Relaxed structures: PdAl

In PdAl, every Pd atom was replaced by Pt or Au. Each began in the structure of PdAl, and the atoms and the lattice relaxed within its symmetry.

PtAl (Pm-3m), relaxed in MS2 (VASP):
{"group": "Pm-3m", "cell": {"a": 3.056}, "sites": [["Al", "1b", 0.5, 0.5, 0.5], ["Pt", "1a", 0, 0, 0]]}

AuAl (Pm-3m), unstable to distortion according to a learned potential, relaxed in PBEsol (GPAW):
{"group": "Pm-3m", "cell": {"a": 3.184}, "sites": [["Al", "1b", 0.5, 0.5, 0.5], ["Au", "1a", 0, 0, 0]]}

AuAl (Pm-3m), unstable to distortion according to a learned potential, relaxed in MS1 (VASP):
{"group": "Pm-3m", "cell": {"a": 3.164}, "sites": [["Al", "1b", 0.5, 0.5, 0.5], ["Au", "1a", 0, 0, 0]]}

AuAl (Pm-3m), unstable to distortion according to a learned potential, relaxed in MS2 (VASP):
{"group": "Pm-3m", "cell": {"a": 3.169}, "sites": [["Al", "1b", 0.5, 0.5, 0.5], ["Au", "1a", 0, 0, 0]]}

AuAl (Pm-3m), unstable to distortion according to a learned potential, relaxed in HSE06 (our DFT code):
{"group": "Pm-3m", "cell": {"a": 3.188}, "sites": [["Al", "1b", 0.5, 0.5, 0.5], ["Au", "1a", 0, 0, 0]]}

AuAl (Pm-3m), unstable to distortion according to a learned potential, relaxed in optB88-vdW (CP2K):
{"group": "Pm-3m", "cell": {"a": 3.227}, "sites": [["Al", "1b", 0.5, 0.5, 0.5], ["Au", "1a", 0, 0, 0]]}

AuAl (Pm-3m), held on the lattice of PdAl, relaxed in r2SCAN (our DFT code):
{"group": "Pm-3m", "cell": {"a": 3.051}, "sites": [["Al", "1b", 0.5, 0.5, 0.5], ["Au", "1a", 0, 0, 0]]}

AuAl (Pm-3m), held on the lattice of PdAl, relaxed in PBEsol (GPAW):
{"group": "Pm-3m", "cell": {"a": 3.046}, "sites": [["Al", "1b", 0.5, 0.5, 0.5], ["Au", "1a", 0, 0, 0]]}

AuAl (Pm-3m), held on the lattice of PdAl, relaxed in LDA (VASP):
{"group": "Pm-3m", "cell": {"a": 3.022}, "sites": [["Al", "1b", 0.5, 0.5, 0.5], ["Au", "1a", 0, 0, 0]]}

AuAl (Pm-3m), held on the lattice of PdAl, relaxed in MS1 (VASP):
{"group": "Pm-3m", "cell": {"a": 3.045}, "sites": [["Al", "1b", 0.5, 0.5, 0.5], ["Au", "1a", 0, 0, 0]]}

AuAl (Pm-3m), held on the lattice of PdAl, relaxed in MS2 (VASP):
{"group": "Pm-3m", "cell": {"a": 3.045}, "sites": [["Al", "1b", 0.5, 0.5, 0.5], ["Au", "1a", 0, 0, 0]]}

AuAl (Pm-3m), held on the lattice of PdAl, relaxed in HSE06 (our DFT code):
{"group": "Pm-3m", "cell": {"a": 3.053}, "sites": [["Al", "1b", 0.5, 0.5, 0.5], ["Au", "1a", 0, 0, 0]]}

AuAl (Pm-3m), held on the lattice of PdAl, relaxed in optB88-vdW (CP2K):
{"group": "Pm-3m", "cell": {"a": 3.085}, "sites": [["Al", "1b", 0.5, 0.5, 0.5], ["Au", "1a", 0, 0, 0]]}
